Relaxed structures: Sr2MgWO6

In Sr2MgWO6, every Mg atom was replaced by Ni, Zn or Cd. Each began in the structure of Sr2MgWO6, and the atoms and the lattice relaxed within its symmetry.

Sr2MgWO6 (Fm-3m), unstable to distortion according to a learned potential, relaxed in PBEsol (VASP):
{"group": "Fm-3m", "cell": {"a": 7.901}, "sites": [["Mg", "4b", 0, 0, 0.5], ["O", "24e", 0, 0, 0.2429], ["Sr", "8c", 0.25, 0.25, 0.25], ["W", "4a", 0, 0, 0]]}

Sr2MgWO6 (Fm-3m), unstable to distortion according to a learned potential, relaxed in revTPSS (VASP):
{"group": "Fm-3m", "cell": {"a": 7.937}, "sites": [["Mg", "4b", 0, 0, 0.5], ["O", "24e", 0, 0, 0.2429], ["Sr", "8c", 0.25, 0.25, 0.25], ["W", "4a", 0, 0, 0]]}

Sr2ZnWO6 (Fm-3m), unstable to distortion according to a learned potential, relaxed in PBEsol (VASP):
{"group": "Fm-3m", "cell": {"a": 7.937}, "sites": [["O", "24e", 0, 0, 0.2414], ["Sr", "8c", 0.25, 0.25, 0.25], ["W", "4a", 0, 0, 0], ["Zn", "4b", 0, 0, 0.5]]}

Sr2CdWO6 (Fm-3m), unstable to distortion according to a learned potential, relaxed in PBEsol (VASP):
{"group": "Fm-3m", "cell": {"a": 8.224}, "sites": [["Cd", "4b", 0, 0, 0.5], ["O", "24e", 0, 0, 0.2325], ["Sr", "8c", 0.25, 0.25, 0.25], ["W", "4a", 0, 0, 0]]}

Sr2CdWO6 (Fm-3m), unstable to distortion according to a learned potential, relaxed in revTPSS (VASP):
{"group": "Fm-3m", "cell": {"a": 8.272}, "sites": [["Cd", "4b", 0, 0, 0.5], ["O", "24e", 0, 0, 0.2323], ["Sr", "8c", 0.25, 0.25, 0.25], ["W", "4a", 0, 0, 0]]}

Sr2CdWO6 (Fm-3m), held on the lattice of Sr2MgWO6, relaxed in PBEsol (VASP):
{"group": "Fm-3m", "cell": {"a": 7.901}, "sites": [["Cd", "4b", 0, 0, 0.5], ["O", "24e", 0, 0, 0.2362], ["Sr", "8c", 0.25, 0.25, 0.25], ["W", "4a", 0, 0, 0]]}
